Relaxed structures: K2PdSe2

In K2PdSe2, one Se atom in 14 was replaced by Cl or I. All runs used one cell of 35 atoms, in which the atoms and the lattice relaxed.

K2PdSe2 (C2/m), relaxed in r2SCAN:
{"group": "C2/m", "cell": {"a": 8.328, "b": 9.68, "c": 3.771, "beta": 116.9}, "sites": [["K", "4g", 0, 0.3034, 0], ["Pd", "2c", 0, 0, 0.5], ["Se", "4i", 0.2208, 0, 0.2206]]}

K2PdSe2 (C2/m), relaxed in PBEsol:
{"group": "C2/m", "cell": {"a": 8.19, "b": 9.659, "c": 3.755, "beta": 117.25}, "sites": [["K", "4g", 0, 0.3026, 0], ["Pd", "2c", 0, 0, 0.5], ["Se", "4i", 0.2213, 0, 0.2209]]}

K2PdSe2 (C2/m), relaxed in r2SCAN+D3(BJ)-ATM:
{"group": "C2/m", "cell": {"a": 8.266, "b": 9.579, "c": 3.755, "beta": 117.0}, "sites": [["K", "4g", 0, 0.3035, 0], ["Pd", "2c", 0, 0, 0.5], ["Se", "4i", 0.2227, 0, 0.2224]]}

Cl substituting for Se in K2PdSe2 (C2/m), 1 in 14, relaxed in r2SCAN:
35
Lattice="0 0 9.6507 -7.5545 7.4123 0 -9.4494 -3.7127 4.8254" pbc="T T T"
K -5.697 3.708 1.901
K -7.543 0.018 2.923
K -3.779 0 2.935
K -7.554 7.39 2.914
Cl -9.452 -1.956 4.825
Se -5.66 -2.045 4.825
Se -9.462 2.039 4.825
Se -5.66 2.05 4.825
Se -13.223 2.056 4.825
Pd -15.063 3.686 4.825
Pd -11.352 3.697 4.825
Pd -7.552 3.687 4.825
Pd -3.775 3.696 4.825
Se -9.446 5.328 4.825
Se -5.665 5.338 4.825
K -11.354 0.002 6.739
K -7.543 0.018 6.728
K -3.779 0 6.715
K -7.554 7.39 6.736
K -5.697 3.708 7.749
K -13.211 3.701 7.756
K -9.43 3.686 7.751
Se -11.335 -1.666 9.651
Se -7.556 -1.662 9.651
Pd -9.452 -0.016 9.651
Pd -5.648 -0.024 9.651
Pd -1.941 0.02 9.651
Se -11.339 1.636 9.651
Se -7.549 1.614 9.651
Se -3.814 1.674 9.651
Se -11.301 5.771 9.651
Se -7.569 5.795 9.651
K -13.211 3.701 11.545
K -9.43 3.686 11.55
K -11.354 0.002 12.562

Cl substituting for Se in K2PdSe2 (C2/m), 1 in 14, relaxed in PBEsol:
35
Lattice="0 0 9.6438 -7.517 7.2602 0 -9.4012 -3.6351 4.8219" pbc="T T T"
K -5.666 3.629 1.912
K -7.503 0.025 2.907
K -3.757 0.003 2.925
K -7.517 7.224 2.914
Cl -9.395 -1.955 4.822
Se -5.64 -1.997 4.822
Se -13.179 2.02 4.822
Se -9.422 1.988 4.822
Se -5.633 1.999 4.822
Pd -15.011 3.627 4.822
Pd -11.304 3.618 4.822
Pd -7.518 3.606 4.822
Pd -3.755 3.619 4.822
Se -9.405 5.219 4.822
Se -5.638 5.229 4.822
K -11.303 0.012 6.749
K -7.503 0.025 6.737
K -3.757 0.003 6.719
K -7.517 7.224 6.73
K -13.145 3.634 7.745
K -9.384 3.604 7.735
K -5.666 3.629 7.732
Se -11.273 -1.635 9.644
Se -7.515 -1.629 9.644
Pd -9.401 -0.01 9.644
Pd -5.61 -0.024 9.644
Pd -1.908 0.04 9.644
Se -11.283 1.612 9.644
Se -7.501 1.588 9.644
Se -3.784 1.651 9.644
Se -11.223 5.661 9.644
Se -7.535 5.662 9.644
K -13.145 3.634 11.542
K -9.384 3.604 11.552
K -11.303 0.012 12.539

Cl substituting for Se in K2PdSe2 (C2/m), 1 in 14, relaxed in r2SCAN+D3(BJ)-ATM:
35
Lattice="0 0 9.5529 -7.5226 7.3498 0 -9.4101 -3.682 4.7765" pbc="T T T"
K -5.673 3.676 1.883
K -7.513 0.015 2.894
K -3.763 0 2.905
K -7.523 7.333 2.881
Se -5.639 -2.015 4.776
Cl -9.41 -1.931 4.776
Se -13.17 2.024 4.776
Se -9.423 2.008 4.776
Se -5.637 2.02 4.776
Pd -15.002 3.653 4.776
Pd -11.306 3.665 4.776
Pd -7.521 3.656 4.776
Pd -3.76 3.667 4.776
Se -9.407 5.297 4.776
Se -5.643 5.308 4.776
K -3.763 0 6.648
K -11.304 -0.001 6.67
K -7.513 0.015 6.659
K -7.523 7.333 6.672
K -13.156 3.669 7.678
K -9.39 3.653 7.672
K -5.673 3.676 7.67
Se -11.287 -1.664 9.553
Se -7.524 -1.66 9.553
Pd -9.412 -0.015 9.553
Pd -5.622 -0.024 9.553
Pd -1.93 0.02 9.553
Se -11.292 1.636 9.553
Se -7.516 1.614 9.553
Se -3.796 1.675 9.553
Se -11.251 5.708 9.553
Se -7.537 5.731 9.553
K -13.156 3.669 11.428
K -9.39 3.653 11.434
K -11.304 -0.001 12.436

I substituting for Se in K2PdSe2 (C2/m), 1 in 14, relaxed in r2SCAN:
35
Lattice="0 0 9.7146 -7.6005 7.4712 0 -9.5046 -3.7398 4.8573" pbc="T T T"
K -5.725 3.737 1.911
K -7.498 0.125 2.883
K -3.782 -0.01 2.958
K -7.602 7.374 2.999
Se -5.668 -2.109 4.857
I -9.503 -1.948 4.857
Se -13.267 2.042 4.857
Se -9.49 2.058 4.857
Se -5.663 2.083 4.857
Pd -15.122 3.663 4.857
Pd -11.392 3.699 4.857
Pd -7.582 3.714 4.857
Se -9.502 5.342 4.857
Se -5.681 5.371 4.857
K -7.602 7.374 6.715
K -3.782 -0.01 6.756
K -7.498 0.125 6.832
K -11.486 0.104 6.852
K -13.314 3.745 7.806
K -9.507 3.716 7.805
K -5.725 3.737 7.804
Se -11.397 -1.654 9.715
Se -7.637 -1.657 9.715
Pd -1.997 -0.05 9.715
Pd -13.294 -0.004 9.715
Pd -9.517 0.01 9.715
Pd -5.719 -0.03 9.715
Se -7.6 1.647 9.715
Se -3.854 1.634 9.715
Se -11.416 1.672 9.715
Se -11.441 5.786 9.715
Se -7.617 5.791 9.715
K -13.314 3.745 11.624
K -9.507 3.716 11.624
K -11.486 0.104 12.577

I substituting for Se in K2PdSe2 (C2/m), 1 in 14, relaxed in PBEsol:
35
Lattice="0 0 9.7025 -7.5622 7.3178 0 -9.4553 -3.6614 4.8512" pbc="T T T"
K -5.691 3.658 1.92
K -3.761 -0.008 2.947
K -7.463 0.127 2.868
K -7.565 7.22 2.992
Se -5.65 -2.072 4.851
I -9.451 -1.904 4.851
Se -13.213 2.002 4.851
Se -9.446 2.003 4.851
Se -5.636 2.034 4.851
Pd -15.071 3.593 4.851
Pd -11.335 3.618 4.851
Pd -7.549 3.633 4.851
Se -9.457 5.234 4.851
Se -5.657 5.26 4.851
K -7.565 7.22 6.711
K -3.761 -0.008 6.755
K -7.463 0.127 6.835
K -11.426 0.107 6.854
K -9.46 3.637 7.785
K -13.247 3.673 7.79
K -5.691 3.658 7.783
Se -11.334 -1.618 9.702
Se -7.596 -1.623 9.702
Pd -13.225 -0.003 9.702
Pd -9.463 0.018 9.702
Pd -5.689 -0.027 9.702
Pd -1.959 -0.042 9.702
Se -11.358 1.646 9.702
Se -7.554 1.624 9.702
Se -3.819 1.6 9.702
Se -11.372 5.674 9.702
Se -7.579 5.658 9.702
K -9.46 3.637 11.62
K -13.247 3.673 11.615
K -11.426 0.107 12.551

I substituting for Se in K2PdSe2 (C2/m), 1 in 14, relaxed in r2SCAN+D3(BJ)-ATM:
35
Lattice="0 0 9.6142 -7.5673 7.4088 0 -9.4631 -3.7085 4.8071" pbc="T T T"
K -5.702 3.707 1.892
K -3.764 -0.009 2.926
K -7.462 0.12 2.854
K -7.57 7.316 2.965
Se -5.645 -2.073 4.807
I -9.461 -1.923 4.807
Se -13.211 2.009 4.807
Se -9.449 2.028 4.807
Se -5.638 2.053 4.807
Pd -15.054 3.632 4.807
Pd -11.347 3.669 4.807
Pd -7.548 3.683 4.807
Se -9.46 5.308 4.807
Se -5.657 5.339 4.807
K -7.57 7.316 6.649
K -3.764 -0.009 6.688
K -11.437 0.099 6.78
K -7.462 0.12 6.76
K -13.257 3.713 7.724
K -9.465 3.684 7.723
K -5.702 3.707 7.722
Se -11.345 -1.654 9.614
Se -7.604 -1.654 9.614
Pd -13.235 -0.004 9.614
Pd -9.475 0.011 9.614
Pd -5.69 -0.029 9.614
Pd -1.991 -0.048 9.614
Se -7.567 1.646 9.614
Se -3.836 1.639 9.614
Se -11.365 1.671 9.614
Se -11.389 5.722 9.614
Se -7.586 5.733 9.614
K -13.257 3.713 11.505
K -9.465 3.684 11.505
K -11.437 0.099 12.448
